Relaxed structures: AlPSSe3

In AlPSSe3, one S atom in 8 was replaced by Br, Sb or I. All runs used one cell of 48 atoms, in which the atoms and the lattice relaxed.

AlPSSe3 (P1), relaxed in r2SCAN0:
48
Lattice="-11.5384 0.015 -0.0328 0.0073 -11.7185 0.0086 5.565 5.8248 9.062" pbc="T T T"
Se -10.186 -10.087 1.114
Se -4.417 -10.095 1.13
Se -7.098 -7.483 1.131
Se -1.329 -7.491 1.147
Se -10.19 -4.228 1.109
Se -4.42 -4.236 1.126
Se -7.101 -1.624 1.126
Se -1.332 -1.632 1.143
P -5.746 -8.776 2.288
P 0.023 -8.783 2.304
P -5.75 -2.916 2.283
P 0.019 -2.924 2.3
S -4.518 -7.558 3.386
S 1.251 -7.566 3.402
Se -7.076 -4.264 3.414
Se -1.307 -4.271 3.43
S -4.522 -1.699 3.381
S 1.247 -1.706 3.398
Se -7.079 1.596 3.41
Se -1.31 1.588 3.426
Al -8.75 -8.79 4.501
Al -2.98 -8.798 4.518
Al -8.753 -2.931 4.497
Al -2.984 -2.939 4.514
Se -7.403 -7.175 5.645
Se -7.407 -1.316 5.64
Se -1.634 -7.182 5.661
Se -4.315 -4.571 5.662
Se 1.454 -4.578 5.678
Se -1.638 -1.323 5.657
Se -4.319 1.288 5.657
Se 1.45 1.281 5.674
P -2.964 -5.863 6.819
P 2.805 -5.871 6.835
P -2.967 -0.004 6.814
P 2.802 -0.011 6.831
S 4.033 -4.653 7.933
S -1.736 -4.646 7.917
Se -4.293 -1.351 7.945
S -1.74 1.213 7.912
S 4.03 1.206 7.929
Se -4.297 4.508 7.941
Se 1.476 -1.359 7.961
Se 1.472 4.5 7.957
Al -5.967 -5.878 9.032
Al -0.198 -5.885 9.049
Al -5.971 -0.019 9.028
Al -0.201 -0.026 9.045

Br substituting for S in AlPSSe3 (P1), 1 in 8, spin-polarized, relaxed in HSE06:
48
Lattice="-11.8178 -0.0517 -0.1005 -0.0607 -11.8475 -0.0403 5.7868 5.9589 9.1833" pbc="T T T"
Al -11.818 -6.019 -0.121
Se -10.568 -10.345 1.012
Se -4.627 -10.248 1.02
Se -10.612 -4.307 1.035
Se -4.583 -4.293 1.022
Se -7.235 -1.663 1.034
Se -1.549 -1.634 0.982
Se -7.256 -7.576 1.099
Se -1.348 -7.595 1.152
P -5.913 -8.917 2.234
P -5.88 -2.953 2.213
P -0.327 -3.039 2.165
P -0.012 -8.921 2.307
S -4.643 -7.726 3.335
Se -1.61 -4.402 3.307
S -4.651 -1.733 3.324
S 1.264 -7.707 3.378
Se -7.194 -4.288 3.386
Se -7.205 1.594 3.412
Se -1.298 1.598 3.504
Br 1.727 -1.419 3.573
Al -8.954 -8.909 4.451
Al -3.159 -2.996 4.503
Al -8.683 -2.871 4.63
Al -3.027 2.918 4.55
Se -7.628 -7.224 5.549
Se -1.716 -1.423 5.634
Se -1.767 -7.268 5.654
Se -4.467 -4.635 5.695
Se 1.61 -4.432 5.68
Se -4.345 1.265 5.71
Se 1.647 1.386 5.846
Se -7.366 -1.327 5.896
P -3.08 -5.929 6.833
P 2.864 -5.84 6.823
P -2.974 -0.051 6.844
P 2.997 0.059 6.993
S -1.817 -4.698 7.901
S -1.697 1.175 7.894
Se 1.526 4.661 7.926
S 4.12 -4.664 7.957
Se -4.283 -1.381 8.036
Se -4.347 4.563 8.022
Se 1.612 -1.305 8.064
S 4.207 1.269 8.123
Al -0.214 -5.883 9.029
Al 5.656 -5.915 9.1
Al -0.134 0.002 9.092

Br substituting for S in AlPSSe3 (P1), 1 in 8, spin-polarized, relaxed in PBEsol:
48
Lattice="-11.4917 -0.0529 -0.0957 -0.0616 -11.5152 -0.0438 5.6252 5.796 9.1228" pbc="T T T"
Se -10.193 -10.027 0.977
Se -4.412 -9.963 1.018
Se -10.221 -4.172 1.015
Se -4.369 -4.179 1.019
Se -7.136 -1.66 0.99
Se -1.594 -1.596 0.966
Se -7.168 -7.403 1.067
Se -1.422 -7.391 1.113
P -5.756 -8.667 2.227
P -5.718 -2.867 2.202
P -0.275 -2.918 2.187
P -0.021 -8.651 2.283
S -4.529 -7.417 3.326
Se -1.527 -4.361 3.307
S -4.534 -1.592 3.312
S 1.218 -7.385 3.352
Se -6.972 -4.27 3.391
Se -6.997 1.452 3.417
Br 1.691 -1.287 3.53
Se -1.241 1.466 3.495
Al -8.721 -8.657 4.419
Al -3.072 -2.918 4.467
Al -2.944 2.836 4.526
Al -8.459 -2.822 4.61
Se -7.333 -7.008 5.501
Se -1.623 -7.059 5.611
Se -4.44 -4.538 5.62
Se 1.442 -4.33 5.629
Se -1.585 -1.376 5.586
Se -4.328 1.21 5.649
Se -7.101 -1.278 5.84
Se 1.485 1.358 5.807
P -2.988 -5.753 6.786
P 2.777 -5.672 6.778
P -2.896 -0.04 6.799
P 2.897 0.075 6.945
S -1.763 -4.464 7.845
S -1.663 1.242 7.85
S 3.995 -4.435 7.899
Se 1.504 4.436 7.91
Se -4.141 -1.433 8.007
Se 1.575 -1.353 8.035
Se -4.191 4.351 8.008
S 4.083 1.334 8.059
Al -0.219 -5.717 8.976
Al 5.492 -5.744 9.037
Al -5.87 -0.051 9.002
Al -0.152 0 9.041

Br substituting for S in AlPSSe3 (P1), 1 in 8, spin-polarized, relaxed in r2SCAN:
48
Lattice="-11.7271 -0.0652 -0.099 -0.0742 -11.756 -0.0403 5.748 5.9197 9.2033" pbc="T T T"
Al -11.728 -5.986 -0.114
Se -10.473 -10.272 1.009
Se -4.576 -10.185 1.031
Se -10.502 -4.297 1.047
Se -4.529 -4.277 1.028
Se -7.202 -1.663 1.022
Se -1.555 -1.618 1.004
Se -7.236 -7.534 1.093
Se -1.372 -7.536 1.145
P -5.878 -8.856 2.244
P -0.315 -3.021 2.191
P -5.838 -2.937 2.217
P -0.022 -8.845 2.313
S -4.618 -7.647 3.346
Se -1.597 -4.401 3.33
S -4.62 -1.704 3.335
S 1.244 -7.615 3.388
Se -7.155 -4.284 3.385
Se -7.152 1.547 3.422
Se -1.284 1.563 3.512
Br 1.715 -1.354 3.565
Al -8.898 -8.849 4.465
Al -3.137 -2.979 4.517
Al -8.637 -2.859 4.627
Al -3.001 2.892 4.563
Se -7.552 -7.182 5.563
Se -1.677 -1.421 5.646
Se -1.739 -7.223 5.673
Se -4.464 -4.604 5.703
Se 1.558 -4.398 5.68
Se -4.336 1.247 5.713
Se -7.3 -1.338 5.896
Se 1.608 1.392 5.866
P 2.835 -5.788 6.837
P -3.063 -5.884 6.853
P -2.95 -0.053 6.86
P 2.973 0.065 7.006
S -1.808 -4.636 7.919
S -1.687 1.19 7.916
Se 1.517 4.606 7.942
S 4.08 -4.599 7.977
Se -4.31 4.501 8.046
Se -4.249 -1.401 8.054
Se 1.594 -1.315 8.081
S 4.184 1.285 8.131
Al -0.219 -5.835 9.051
Al -0.139 0 9.115
Al 5.677 5.894 9.17

Br substituting for S in AlPSSe3 (P1), 1 in 8, spin-polarized, relaxed in r2SCAN0:
48
Lattice="-11.678 -0.0677 -0.1043 -0.0767 -11.6974 -0.0361 5.7298 5.8883 9.1719" pbc="T T T"
Se -10.43 -10.22 1.007
Se -4.563 -10.128 1.03
Se -10.465 -4.279 1.045
Se -4.516 -4.248 1.022
Se -7.162 -1.653 1.026
Se -1.535 -1.614 1.013
Se -7.198 -7.497 1.094
Se -1.358 -7.507 1.14
P -5.855 -8.814 2.236
P -0.328 -3.027 2.175
P -5.814 -2.924 2.208
P -0.022 -8.804 2.305
S -4.606 -7.615 3.336
Se -1.595 -4.384 3.317
S -4.603 -1.704 3.325
S 1.229 -7.583 3.381
Se -7.121 -4.259 3.367
Se -7.118 1.543 3.4
Br 1.707 -1.357 3.549
Se -1.273 1.558 3.489
Al -8.862 -8.807 4.447
Al -3.12 -2.964 4.504
Al -2.984 2.877 4.541
Al -8.598 -2.842 4.604
Se -7.525 -7.147 5.546
Se -1.668 -1.409 5.627
Se -1.735 -7.182 5.653
Se -4.434 -4.583 5.692
Se 1.565 -4.377 5.668
Se -4.303 1.237 5.694
Se 1.611 1.38 5.848
Se -7.271 -1.328 5.876
P -3.05 -5.861 6.83
P 2.823 -5.763 6.818
P -2.933 -0.056 6.832
P 2.961 0.063 6.982
S -1.807 -4.624 7.897
S -1.684 1.177 7.891
Se 1.513 4.585 7.903
S 4.058 -4.588 7.963
Se -4.225 -1.392 8.014
Se 1.593 -1.304 8.047
Se -4.286 4.475 8.003
S 4.163 1.274 8.107
Al -0.212 -5.808 9.021
Al -5.952 -0.073 9.047
Al -0.133 0 9.083
Al 5.666 5.862 9.141

Sb substituting for S in AlPSSe3 (P1), 1 in 8, spin-polarized, relaxed in HSE06:
48
Lattice="-11.7082 0.0154 -0.1045 0.0075 -11.8765 -0.004 5.7027 5.9129 9.1842" pbc="T T T"
Al -11.665 -5.931 -0.093
Al -5.845 -5.944 -0.05
Se -10.408 -10.214 0.948
Se -1.439 -1.723 0.945
Se -10.373 -4.27 1.041
Se -4.51 -10.262 1.073
Se -7.166 -7.595 1.117
Se -4.515 -4.285 1.078
Se -7.199 -1.654 1.122
Se -1.31 -7.567 1.188
P -0.074 -2.94 2.214
P -5.808 -8.919 2.258
P 0.031 -8.916 2.304
P -5.822 -2.959 2.275
S -4.559 -7.716 3.366
S 1.302 -7.739 3.42
Se -7.122 -4.299 3.449
Se -1.377 -4.311 3.385
S -4.568 -1.736 3.357
Se -7.155 1.618 3.412
Sb 1.292 -1.25 3.484
Se -1.317 1.616 3.452
Al -3.029 -2.984 4.501
Al -8.844 2.959 4.478
Al -3.004 2.959 4.537
Al -8.736 -2.907 4.6
Se -7.524 -7.273 5.626
Se -1.661 -7.262 5.66
Se -4.341 -4.62 5.699
Se 1.557 -4.593 5.724
Se -1.649 -1.374 5.662
Se -4.303 1.304 5.717
Se -7.342 -1.367 5.845
Se 1.613 1.257 5.794
P -2.98 -5.934 6.846
P 2.845 -5.952 6.887
P -2.937 -0.009 6.86
P 2.976 -0.036 6.997
S -1.666 1.193 7.942
S -1.728 -4.733 7.956
S 4.099 -4.744 7.983
Se -4.251 -1.356 8.025
Se -4.331 4.599 7.987
Se 1.477 4.575 8.004
Se 1.575 -1.365 8.084
S 4.163 1.212 8.106
Al -0.184 -5.963 9.112
Al 5.634 -5.983 9.126

Sb substituting for S in AlPSSe3 (P1), 1 in 8, spin-polarized, relaxed in PBEsol:
48
Lattice="-11.3586 0.0156 -0.1218 0.0081 -11.5274 -0.0218 5.5457 5.7526 9.1662" pbc="T T T"
Al -5.689 -5.775 -0.07
Al -5.736 0.006 -0.053
Se -10.003 -9.916 0.92
Se -1.48 -1.718 0.92
Se -9.947 -4.153 0.975
Se -4.283 -9.953 1.057
Se -7.067 -7.407 1.062
Se -1.372 -7.382 1.125
Se -4.305 -4.156 1.052
Se -7.107 -1.626 1.103
P -5.636 -8.642 2.236
P -0.033 -2.861 2.196
P 0.029 -8.642 2.286
P -5.653 -2.863 2.262
S -4.442 -7.369 3.342
S -4.417 -1.592 3.324
S 1.257 -7.4 3.396
Se -1.286 -4.303 3.365
Se -6.927 1.485 3.423
Se -6.89 -4.255 3.465
Sb 1.173 -1.091 3.533
Se -1.27 1.495 3.477
Al -8.576 -8.636 4.431
Al -2.899 -2.897 4.442
Al -2.915 -8.619 4.505
Al -8.495 -2.799 4.557
Se -7.206 -7.037 5.583
Se -1.504 -7.014 5.611
Se -4.287 -4.48 5.637
Se -1.455 -1.298 5.561
Se 1.408 -4.456 5.695
Se -4.268 1.26 5.668
Se -7.024 -1.316 5.789
Se 1.469 1.214 5.773
P -2.867 -5.725 6.809
P -2.824 0.012 6.806
P 2.759 -5.757 6.867
P 2.906 -0.03 6.976
S -1.661 -4.471 7.926
S -1.595 1.269 7.89
S 3.985 -4.501 7.959
Se -4.063 -1.408 8.001
Se -4.15 4.391 7.987
Se 1.452 4.361 8.026
Se 1.558 -1.413 8.084
S 4.045 1.276 8.08
Al -5.764 -0.019 9.03
Al 5.466 5.723 9.117

Sb substituting for S in AlPSSe3 (P1), 1 in 8, spin-polarized, relaxed in r2SCAN:
48
Lattice="-11.6268 0.0111 -0.1137 0.0032 -11.791 -0.0014 5.672 5.8703 9.2162" pbc="T T T"
Al -11.586 -5.895 -0.103
Al -5.812 -5.904 -0.054
Se -10.32 -10.127 0.929
Se -10.275 -4.253 1.03
Se -1.446 -1.706 0.957
Se -4.461 -10.199 1.082
Se -7.144 -7.548 1.109
Se -4.461 -4.269 1.079
Se -7.172 -1.656 1.115
Se -1.332 -7.506 1.188
P -0.061 -2.918 2.225
P -5.772 -8.856 2.266
P 0.027 -8.84 2.312
P -5.777 -2.945 2.282
S 1.292 -7.654 3.434
S -4.533 -7.637 3.377
Se -1.36 -4.301 3.404
S -4.532 -1.705 3.363
Se -7.113 1.58 3.417
Se -7.064 -4.304 3.461
Sb 1.315 -1.225 3.485
Se -1.308 1.589 3.461
Al -2.98 -8.849 4.547
Al -3.003 -2.962 4.515
Al -8.785 2.936 4.488
Al -8.672 -2.907 4.611
Se -7.449 -7.232 5.643
Se -1.626 -7.213 5.676
Se -4.328 -4.587 5.713
Se 1.522 -4.568 5.744
Se -1.607 -1.368 5.674
Se -4.291 1.295 5.726
Se -7.269 -1.366 5.847
Se 1.577 1.259 5.824
P -2.952 -5.888 6.87
P 2.824 -5.912 6.917
P -2.908 -0.004 6.877
P 2.961 -0.035 7.02
S -1.707 -4.677 7.986
S 4.072 -4.689 8.015
Se -4.211 -1.371 8.046
S -1.645 1.21 7.964
Se -4.293 4.544 8.011
Se 1.466 4.514 8.035
Se 1.565 -1.379 8.111
S 4.145 1.223 8.127
Al 5.599 -5.935 9.163
Al -0.185 5.867 9.15

Sb substituting for S in AlPSSe3 (P1), 1 in 8, spin-polarized, relaxed in r2SCAN0:
48
Lattice="-11.5773 0.0106 -0.1166 0.0027 -11.738 0.0046 5.6506 5.8395 9.1809" pbc="T T T"
Al -11.542 -5.868 -0.11
Al -5.786 -5.876 -0.052
Se -10.279 -10.065 0.92
Se -10.242 -4.231 1.025
Se -1.432 -1.695 0.964
Se -4.448 -10.148 1.085
Se -7.105 -7.515 1.113
Se -4.444 -4.247 1.078
Se -7.128 -1.655 1.115
Se -1.321 -7.473 1.19
P -0.065 -2.909 2.215
P -5.749 -8.818 2.261
P 0.027 -8.801 2.303
P -5.751 -2.937 2.274
S -4.519 -7.611 3.371
S 1.28 -7.624 3.426
Se -7.027 -4.288 3.443
Se -1.35 -4.275 3.393
S -4.519 -1.707 3.358
Sb 1.339 -1.242 3.443
Se -7.08 1.578 3.398
Se -1.295 1.585 3.436
Al -2.962 -8.813 4.53
Al -2.991 -2.951 4.506
Al -8.749 2.922 4.468
Al -8.629 -2.908 4.597
Se -7.42 -7.197 5.625
Se -1.622 -7.181 5.661
Se -4.299 -4.577 5.7
Se 1.522 -4.559 5.733
Se -1.607 -1.363 5.664
Se -4.26 1.282 5.704
Se -7.249 -1.35 5.817
Se 1.574 1.259 5.812
P -2.939 -5.872 6.849
P 2.815 -5.892 6.899
P -2.896 -0.01 6.851
P 2.939 -0.031 6.989
S -1.647 1.194 7.94
S -1.705 -4.67 7.964
S 4.05 -4.677 7.993
Se -4.193 -1.363 8.005
Se -4.272 4.522 7.973
Se 1.467 4.494 8
Se 1.56 -1.369 8.072
S 4.122 1.211 8.095
Al 5.582 -5.908 9.135
Al -0.178 5.834 9.115

I substituting for S in AlPSSe3 (P1), 1 in 8, spin-polarized, relaxed in HSE06:
48
Lattice="-11.8512 -0.0511 -0.1101 -0.06 -11.9066 -0.0431 5.8103 5.9904 9.182" pbc="T T T"
Al -11.845 -6.058 -0.123
Se -10.618 -10.348 0.948
Se -4.648 -10.305 1.015
Se -10.629 -4.357 1.021
Se -4.598 -4.334 1.02
Se -7.232 -1.69 1.015
Se -1.525 -1.671 0.96
Se -7.272 -7.621 1.091
Se -1.359 -7.617 1.162
P -5.932 -8.967 2.225
P -0.292 -3.062 2.171
P -5.881 -2.975 2.204
P -0.022 -8.955 2.296
S -4.659 -7.782 3.329
Se -1.614 -4.426 3.289
S -4.653 -1.758 3.316
S 1.263 -7.754 3.376
Se -7.198 -4.309 3.38
Se -7.234 1.608 3.404
I 1.647 -1.282 3.508
Se -1.302 1.613 3.492
Al -8.975 -8.941 4.437
Al -3.149 -3.021 4.489
Al -3.034 2.929 4.547
Al -8.667 -2.914 4.663
Se -7.65 -7.247 5.523
Se -1.774 -7.309 5.639
Se -1.726 -1.426 5.623
Se -4.459 -4.658 5.688
Se 1.627 -4.451 5.688
Se -4.348 1.27 5.704
Se -7.382 -1.314 5.894
Se 1.671 1.443 5.9
P -3.079 -5.963 6.821
P 2.877 -5.877 6.822
P -2.985 -0.058 6.836
P 3.015 0.074 7.011
S -1.81 -4.736 7.889
S -1.705 1.165 7.891
Se 1.531 4.687 7.92
S 4.136 -4.702 7.953
Se -4.297 -1.394 8.015
Se -4.351 4.597 8.017
Se 1.621 -1.298 8.059
S 4.236 1.269 8.138
Al -0.203 -5.915 9.019
Al -0.135 0.001 9.087
Al 5.734 5.956 9.142

I substituting for S in AlPSSe3 (P1), 1 in 8, spin-polarized, relaxed in PBEsol:
48
Lattice="-11.5179 -0.0451 -0.1062 -0.0537 -11.5786 -0.0465 5.642 5.826 9.1238" pbc="T T T"
Al -11.508 -5.892 -0.122
Se -10.231 -10.008 0.906
Se -4.425 -10.018 1.014
Se -10.22 -4.219 0.991
Se -4.376 -4.226 1.018
Se -7.125 -1.691 0.958
Se -1.562 -1.627 0.956
Se -7.178 -7.448 1.057
Se -1.432 -7.408 1.139
P -5.772 -8.72 2.218
P -0.237 -2.953 2.176
P -5.713 -2.89 2.187
P -0.029 -8.686 2.278
S -4.546 -7.475 3.327
Se -1.515 -4.383 3.302
S -4.528 -1.614 3.294
S 1.22 -7.437 3.36
Se -6.968 -4.29 3.385
Se -7.04 1.461 3.397
I 1.622 -1.149 3.468
Se -1.25 1.48 3.483
Al -8.728 -8.69 4.411
Al -3.058 -2.936 4.45
Al -2.952 2.85 4.523
Al -8.44 -2.865 4.641
Se -7.342 -7.027 5.476
Se -1.623 -7.101 5.596
Se -4.425 -4.561 5.606
Se 1.459 -4.357 5.637
Se -1.594 -1.37 5.57
Se -4.333 1.225 5.649
Se -7.115 -1.263 5.832
Se 1.508 1.426 5.885
P -2.981 -5.785 6.772
P 2.79 -5.715 6.779
P -2.907 -0.042 6.791
P 2.914 0.083 6.969
S -1.754 -4.499 7.835
S -1.671 1.235 7.847
S 4.013 -4.477 7.895
Se 1.502 4.465 7.909
Se -4.146 -1.449 7.991
Se 1.58 -1.352 8.031
Se -4.196 4.394 8.003
S 4.116 1.324 8.08
Al -0.205 -5.746 8.967
Al -0.154 -0.003 9.037
Al 5.57 5.802 9.085

I substituting for S in AlPSSe3 (P1), 1 in 8, spin-polarized, relaxed in r2SCAN:
48
Lattice="-11.7639 -0.058 -0.1111 -0.0669 -11.8226 -0.0419 5.7717 5.9507 9.2036" pbc="T T T"
Al -11.756 -6.024 -0.116
Se -10.527 -10.268 0.938
Se -4.593 -10.243 1.025
Se -10.521 -4.342 1.029
Se -4.542 -4.318 1.022
Se -7.198 -1.69 0.998
Se -1.535 -1.655 0.975
Se -7.248 -7.58 1.084
Se -1.382 -7.558 1.163
P -5.893 -8.908 2.234
P -5.837 -2.959 2.205
P -0.282 -3.043 2.189
P -0.028 -8.883 2.305
S -4.63 -7.705 3.341
Se -1.596 -4.42 3.316
S -4.62 -1.728 3.323
S 1.251 -7.67 3.388
Se -7.153 -4.309 3.379
Se -7.186 1.566 3.409
I 1.639 -1.235 3.508
Se -1.291 1.581 3.502
Al -8.915 -8.883 4.451
Al -3.127 -3.002 4.502
Al -3.011 2.907 4.561
Al -8.617 -2.91 4.662
Se -7.57 -7.209 5.539
Se -1.69 -1.422 5.637
Se -1.742 -7.267 5.66
Se -4.452 -4.628 5.695
Se 1.58 -4.429 5.688
Se -4.341 1.258 5.711
Se -7.315 -1.324 5.893
Se 1.635 1.449 5.926
P -3.058 -5.92 6.842
P 2.852 -5.834 6.838
P -2.962 -0.055 6.854
P 2.995 0.075 7.026
S -1.797 -4.676 7.91
S -1.692 1.182 7.912
Se 1.52 4.634 7.941
S 4.101 -4.643 7.971
Se -4.261 -1.41 8.039
Se -4.318 4.544 8.041
Se 1.604 -1.311 8.076
S 4.218 1.28 8.148
Al -0.204 -5.869 9.043
Al -0.138 -0.002 9.11
Al 5.692 5.921 9.17

I substituting for S in AlPSSe3 (P1), 1 in 8, spin-polarized, relaxed in r2SCAN0:
48
Lattice="-11.713 -0.0633 -0.1135 -0.0723 -11.7608 -0.038 5.7517 5.9194 9.1709" pbc="T T T"
Al -11.711 -5.998 -0.122
Se -10.485 -10.219 0.942
Se -4.581 -10.185 1.028
Se -10.49 -4.325 1.039
Se -4.529 -4.288 1.015
Se -7.156 -1.683 1
Se -1.518 -1.653 0.985
Se -7.21 -7.542 1.084
Se -1.37 -7.531 1.155
P -5.871 -8.863 2.228
P -0.299 -3.045 2.187
P -5.813 -2.947 2.197
P -0.03 -8.84 2.297
S -4.62 -7.67 3.333
Se -1.607 -4.406 3.297
S -4.607 -1.728 3.316
S 1.234 -7.633 3.38
Se -7.119 -4.284 3.359
Se -7.149 1.562 3.39
I 1.64 -1.239 3.476
Se -1.279 1.577 3.482
Al -8.881 -8.841 4.437
Al -3.114 -2.989 4.492
Al -2.994 2.891 4.54
Al -8.579 -2.893 4.637
Se -7.544 -7.175 5.526
Se -1.741 -7.227 5.646
Se -1.682 -1.413 5.62
Se -4.426 -4.61 5.687
Se 1.585 -4.408 5.671
Se -4.309 1.244 5.688
Se -7.289 -1.315 5.872
Se 1.635 1.437 5.906
P -3.048 -5.896 6.822
P 2.84 -5.804 6.818
P -2.946 -0.06 6.825
P 2.98 0.075 6.998
S -1.798 -4.662 7.889
S -1.691 1.169 7.885
Se 1.524 4.616 7.907
S 4.079 -4.626 7.953
Se -4.239 -1.399 7.999
Se 1.601 -1.299 8.041
Se -4.294 4.515 8.003
S 4.194 1.271 8.119
Al -0.199 -5.839 9.014
Al -0.133 -0.001 9.076
Al 5.678 5.889 9.142
